Relaxed structures: AuCu6Sn5

One point defect at a time was put into AuCu6Sn5: Cu vacancy (site 3 of 3); Au-on-Sn antisite (site 3 of 3); Cu interstitial. The perfect cell has 36 atoms. Its lattice was held, and the atoms relaxed.

A neutral Cu vacancy (site 3 of 3) in AuCu6Sn5 (P-6m2), 36-atom cell, relaxed in r2SCAN:
{"group": "P31m", "cell": {"a": 7.088, "c": 15.052}, "sites": [["Au", "3c", 0, 0.3269, 0.4942], ["Cu", "1a", 0, 0, 0.0847], ["Cu", "1a", 0, 0, 0.2518], ["Cu", "1a", 0, 0, 0.5763], ["Cu", "1a", 0, 0, 0.7454], ["Cu", "1a", 0, 0, 0.9152], ["Cu", "2b", "1/3", "2/3", 0.086], ["Cu", "2b", "1/3", "2/3", 0.2543], ["Cu", "2b", "1/3", "2/3", 0.4157], ["Cu", "2b", "1/3", "2/3", 0.5784], ["Cu", "2b", "1/3", "2/3", 0.7454], ["Cu", "2b", "1/3", "2/3", 0.9143], ["Sn", "3c", 0, 0.3319, 0.8269], ["Sn", "3c", 0, 0.3336, 0.173], ["Sn", "3c", 0, 0.6673, 0.0013], ["Sn", "3c", 0, 0.6682, 0.6539], ["Sn", "3c", 0, 0.6979, 0.3572]]}

A neutral Cu vacancy (site 3 of 3) in AuCu6Sn5 (P-6m2), 36-atom cell, relaxed in PBEsol:
{"group": "P31m", "cell": {"a": 7.059, "c": 14.916}, "sites": [["Au", "3c", 0, 0.3295, 0.495], ["Cu", "1a", 0, 0, 0.0849], ["Cu", "1a", 0, 0, 0.2521], ["Cu", "1a", 0, 0, 0.5735], ["Cu", "1a", 0, 0, 0.7441], ["Cu", "1a", 0, 0, 0.9147], ["Cu", "2b", "1/3", "2/3", 0.086], ["Cu", "2b", "1/3", "2/3", 0.2547], ["Cu", "2b", "1/3", "2/3", 0.4161], ["Cu", "2b", "1/3", "2/3", 0.5783], ["Cu", "2b", "1/3", "2/3", 0.745], ["Cu", "2b", "1/3", "2/3", 0.9141], ["Sn", "3c", 0, 0.3319, 0.8265], ["Sn", "3c", 0, 0.3341, 0.1739], ["Sn", "3c", 0, 0.6673, 0.0012], ["Sn", "3c", 0, 0.6687, 0.652], ["Sn", "3c", 0, 0.6995, 0.3594]]}

A neutral Au-on-Sn antisite (site 3 of 3) in AuCu6Sn5 (P-6m2), 36-atom cell, relaxed in r2SCAN:
{"group": "P31m", "cell": {"a": 7.088, "c": 15.052}, "sites": [["Au", "1a", 0, 0, 0.3121], ["Au", "3c", 0, 0.6446, 0.4991], ["Cu", "3c", 0, 0.2946, 0.4171], ["Cu", "3c", 0, 0.3105, 0.5799], ["Cu", "3c", 0, 0.3327, 0.9157], ["Cu", "3c", 0, 0.335, 0.086], ["Cu", "3c", 0, 0.3403, 0.7464], ["Cu", "3c", 0, 0.348, 0.2539], ["Sn", "1a", 0, 0, 0.0026], ["Sn", "1a", 0, 0, 0.6712], ["Sn", "2b", "1/3", "2/3", 0.0019], ["Sn", "2b", "1/3", "2/3", 0.3559], ["Sn", "2b", "1/3", "2/3", 0.6484], ["Sn", "3c", 0, 0.6675, 0.8293], ["Sn", "3c", 0, 0.6737, 0.1731]]}

A neutral Au-on-Sn antisite (site 3 of 3) in AuCu6Sn5 (P-6m2), 36-atom cell, relaxed in PBEsol:
{"group": "P31m", "cell": {"a": 7.059, "c": 14.916}, "sites": [["Au", "1a", 0, 0, 0.3034], ["Au", "3c", 0, 0.634, 0.4986], ["Cu", "3c", 0, 0.2781, 0.4168], ["Cu", "3c", 0, 0.3009, 0.579], ["Cu", "3c", 0, 0.3332, 0.9157], ["Cu", "3c", 0, 0.3355, 0.0866], ["Cu", "3c", 0, 0.3433, 0.7457], ["Cu", "3c", 0, 0.3545, 0.2554], ["Sn", "1a", 0, 0, 0.0025], ["Sn", "1a", 0, 0, 0.6752], ["Sn", "2b", "1/3", "2/3", 0.0023], ["Sn", "2b", "1/3", "2/3", 0.3611], ["Sn", "2b", "1/3", "2/3", 0.6433], ["Sn", "3c", 0, 0.6679, 0.8295], ["Sn", "3c", 0, 0.6765, 0.1746]]}

A neutral Cu interstitial in AuCu6Sn5 (P-6m2), 36-atom cell, relaxed in r2SCAN:
{"group": "P-62m", "cell": {"a": 7.088, "c": 15.052}, "sites": [["Au", "3f", 0, 0.6333, 0], ["Cu", "1a", 0, 0, 0], ["Cu", "6i", 0, 0.3106, 0.0833], ["Cu", "6i", 0, 0.3319, 0.4161], ["Cu", "6i", 0, 0.3415, 0.2492], ["Sn", "1b", 0, 0, 0.5], ["Sn", "2d", "1/3", "2/3", 0.5], ["Sn", "2e", 0, 0, 0.1784], ["Sn", "4h", "1/3", "2/3", 0.1511], ["Sn", "6i", 0, 0.6657, 0.3315]]}

A neutral Cu interstitial in AuCu6Sn5 (P-6m2), 36-atom cell, relaxed in PBEsol:
{"group": "P-62m", "cell": {"a": 7.059, "c": 14.916}, "sites": [["Au", "3f", 0, 0.6326, 0], ["Cu", "1a", 0, 0, 0], ["Cu", "6i", 0, 0.3092, 0.083], ["Cu", "6i", 0, 0.3318, 0.416], ["Cu", "6i", 0, 0.3424, 0.2489], ["Sn", "1b", 0, 0, 0.5], ["Sn", "2d", "1/3", "2/3", 0.5], ["Sn", "2e", 0, 0, 0.1789], ["Sn", "4h", "1/3", "2/3", 0.1495], ["Sn", "6i", 0, 0.6658, 0.3313]]}
